Relaxed structures: La2Ta2O9

In La2Ta2O9, every La atom was replaced by Y or Pr. Each began in the structure of La2Ta2O9, and the atoms and the lattice relaxed within its symmetry.

La2Ta2O9 (C2/m), unstable to distortion according to a learned potential, relaxed in vdW-DF2 (SIESTA):
{"group": "C2/m", "cell": {"a": 15.777, "b": 3.971, "c": 6.894, "beta": 107.95}, "sites": [["La", "4i", 0.1864, 0.5, 0.179], ["O", "2c", 0, 0, 0.5], ["O", "4i", 0.0459, 0.5, 0.8212], ["O", "4i", 0.0753, 0, 0.1442], ["O", "4i", 0.1737, 0, 0.9043], ["O", "4i", 0.2398, 0.5, 0.5385], ["Ta", "4i", 0.0405, 0, 0.7957]]}

Y2Ta2O9 (C2/m), unstable to distortion according to a learned potential, relaxed in vdW-DF2 (SIESTA):
{"group": "C2/m", "cell": {"a": 15.436, "b": 3.906, "c": 6.69, "beta": 109.65}, "sites": [["O", "2c", 0, 0, 0.5], ["O", "4i", 0.0536, 0.5, 0.8423], ["O", "4i", 0.08, 0, 0.1569], ["O", "4i", 0.1807, 0, 0.9202], ["O", "4i", 0.236, 0.5, 0.5297], ["Ta", "4i", 0.042, 0, 0.8043], ["Y", "4i", 0.1923, 0.5, 0.1772]]}

Pr2Ta2O9 (C2/m), spin-polarized, relaxed in PBEsol (VASP):
{"group": "C2/m", "cell": {"a": 15.231, "b": 3.811, "c": 6.447, "beta": 112.93}, "sites": [["O", "2c", 0, 0, 0.5], ["O", "4i", 0.0619, 0.5, 0.2513], ["O", "4i", 0.0841, 0, 0.9849], ["O", "4i", 0.1837, 0, 0.4238], ["O", "4i", 0.2136, 0.5, 0.8489], ["Pr", "4i", 0.2202, 0.5, 0.2074], ["Ta", "4i", 0.0406, 0, 0.2582]]}
